Relaxed structures: GeBi3SbTe7

Biaxial strain was applied to GeBi3SbTe7 in the (0001) plane. Positive strain is tensile. The atoms and the rest of the lattice relaxed, so that the only stress is the imposed one.

GeBi3SbTe7 (P3m1), relaxed in rev-vdW-DF2 (VASP):
{"group": "P3m1", "cell": {"a": 4.368, "c": 23.909}, "sites": [["Bi", "1b", "1/3", "2/3", 0.5826], ["Bi", "1b", "1/3", "2/3", 0.8443], ["Bi", "1c", "2/3", "1/3", 0.1574], ["Ge", "1a", 0, 0, 0.0008], ["Sb", "1c", "2/3", "1/3", 0.4145], ["Te", "1a", 0, 0, 0.2313], ["Te", "1a", 0, 0, 0.4963], ["Te", "1a", 0, 0, 0.7705], ["Te", "1b", "1/3", "2/3", 0.0703], ["Te", "1b", "1/3", "2/3", 0.3437], ["Te", "1c", "2/3", "1/3", 0.6567], ["Te", "1c", "2/3", "1/3", 0.9316]]}

GeBi3SbTe7 (P3m1), -1.5% biaxial strain in the (0001) plane, relaxed in rev-vdW-DF2 (VASP):
{"group": "P3m1", "cell": {"a": 4.302, "c": 24.321}, "sites": [["Bi", "1b", "1/3", "2/3", 0.5824], ["Bi", "1b", "1/3", "2/3", 0.8448], ["Bi", "1c", "2/3", "1/3", 0.1568], ["Ge", "1a", 0, 0, 0.0007], ["Sb", "1c", "2/3", "1/3", 0.4149], ["Te", "1a", 0, 0, 0.2306], ["Te", "1a", 0, 0, 0.4963], ["Te", "1a", 0, 0, 0.7711], ["Te", "1b", "1/3", "2/3", 0.0699], ["Te", "1b", "1/3", "2/3", 0.3441], ["Te", "1c", "2/3", "1/3", 0.6565], ["Te", "1c", "2/3", "1/3", 0.9319]]}

GeBi3SbTe7 (P3m1), -3% biaxial strain in the (0001) plane, relaxed in rev-vdW-DF2 (VASP):
{"group": "P3m1", "cell": {"a": 4.236, "c": 24.735}, "sites": [["Bi", "1b", "1/3", "2/3", 0.5822], ["Bi", "1b", "1/3", "2/3", 0.8454], ["Bi", "1c", "2/3", "1/3", 0.1562], ["Ge", "1a", 0, 0, 0.0007], ["Sb", "1c", "2/3", "1/3", 0.4152], ["Te", "1a", 0, 0, 0.23], ["Te", "1a", 0, 0, 0.4963], ["Te", "1a", 0, 0, 0.7717], ["Te", "1b", "1/3", "2/3", 0.0695], ["Te", "1b", "1/3", "2/3", 0.3445], ["Te", "1c", "2/3", "1/3", 0.6561], ["Te", "1c", "2/3", "1/3", 0.9322]]}

GeBi3SbTe7 (P3m1), -4.5% biaxial strain in the (0001) plane, relaxed in rev-vdW-DF2 (VASP):
{"group": "P3m1", "cell": {"a": 4.171, "c": 25.152}, "sites": [["Bi", "1b", "1/3", "2/3", 0.5819], ["Bi", "1b", "1/3", "2/3", 0.8459], ["Bi", "1c", "2/3", "1/3", 0.1557], ["Ge", "1a", 0, 0, 0.0008], ["Sb", "1c", "2/3", "1/3", 0.4154], ["Te", "1a", 0, 0, 0.2294], ["Te", "1a", 0, 0, 0.4963], ["Te", "1a", 0, 0, 0.7724], ["Te", "1b", "1/3", "2/3", 0.0692], ["Te", "1b", "1/3", "2/3", 0.3448], ["Te", "1c", "2/3", "1/3", 0.6558], ["Te", "1c", "2/3", "1/3", 0.9325]]}

GeBi3SbTe7 (P3m1), -4.5% biaxial strain in the (0001) plane, other dimensions held, relaxed in rev-vdW-DF2 (VASP):
{"group": "P3m1", "cell": {"a": 4.171, "c": 23.908}, "sites": [["Bi", "1b", "1/3", "2/3", 0.5838], ["Bi", "1b", "1/3", "2/3", 0.843], ["Bi", "1c", "2/3", "1/3", 0.1584], ["Ge", "1a", 0, 0, 0.0007], ["Sb", "1c", "2/3", "1/3", 0.4136], ["Te", "1a", 0, 0, 0.2351], ["Te", "1a", 0, 0, 0.4962], ["Te", "1a", 0, 0, 0.7664], ["Te", "1b", "1/3", "2/3", 0.0703], ["Te", "1b", "1/3", "2/3", 0.3404], ["Te", "1c", "2/3", "1/3", 0.6606], ["Te", "1c", "2/3", "1/3", 0.9313]]}
